C18H4Cl4P4S4 (P-1)

C18H4Cl4P4S4 was derived from C18H4Cl4N4S4 (P-1) by replacing N by P.

r2SCAN+D3(BJ): meta-GGA DFT (our DFT code), gave the structure
HSE06+D3: hybrid DFT (VASP), relaxed for itself

Computing times, on virtual CPUs of a shared AMD EPYC server
Method | k-points | One run
r2SCAN+D3(BJ) (our DFT code) | 4×3×2 | 1.7 min on 1 CPU
r2SCAN+D3(BJ) (VASP) | 4×3×2 | not given
HSE06+D3 (VASP) | 3×2×2 | not given
DD-RSH-CAM (VASP) | 2×2×1 | not given
One run is the wall time to compute the 34-atom cell from scratch, at fixed geometry with those k-points, plus any analysis of its bands, orbitals and charges, which differs between methods. One run of DD-RSH-CAM (VASP) leaves out the run for its permittivity. Semilocal runs correct the energies, forces and stresses of HSE06+D3 (VASP) for a coarse k-mesh, and a single run's time leaves them out.

An atom moved by 0.9 Å as the cell relaxed, so its bonds may not be those that it was built with. The cell's proportions changed by 41% as it relaxed. The formation energy's elemental references include diamond-cubic C, orthorhombic P and the S8 molecule. HSE06+D3 (VASP): In tests on layered crystals, this functional mostly had a layer's own lattice within 1%, but put the layers 2 to 3% too far apart. The HSE06+D3 k-mesh is coarse, which can put its gap about 0.05 eV off.

Triclinic, P-1 (No. 2), with a = 6.925 Å, b = 8.552 Å, c = 9.704 Å, α = 75.1°, β = 82.4°, γ = 68.3°
H 2i (0.354, 0.231, 0.606), 2i (0.410, 0.596, 0.359)
C 2i (0.997, 0.033, 0.057), 2i (0.093, 0.089, 0.284), 2i (0.090, 0.211, 0.528), 2i (0.187, 0.266, 0.614), 2i (0.073, 0.363, 0.711), 2i (0.143, 0.589, 0.278), 2i (0.241, 0.638, 0.367), 2i (0.128, 0.739, 0.463), 2i (0.884, 0.135, 0.293)
P 2i (0.265, 0.070, 0.417), 2i (0.712, 0.200, 0.441)
S 2i (0.764, 0.130, 0.148), 2i (0.220, 0.029, 0.127)
Cl 2i (0.203, 0.422, 0.817), 2i (0.290, 0.471, 0.158)

Method | Band gap (eV) | Formation energy (eV/atom) | Volume per atom (Å³) | Harmonic-mean electron mass (m_e)
r2SCAN+D3(BJ) | 0.91 | 0.096 | 15.17 | 3.120
HSE06+D3 | 1.55 | n/a | 16.01 | n/a

In r2SCAN+D3(BJ) the gap is nearly direct; the valence edge is mainly S p and C p; the conduction edge is mainly C p and P p. The hybrid DD-RSH-CAM in the program VASP disagrees on the band gap, giving 2.42 eV.

In r2SCAN+D3(BJ) it is unstable against its elements.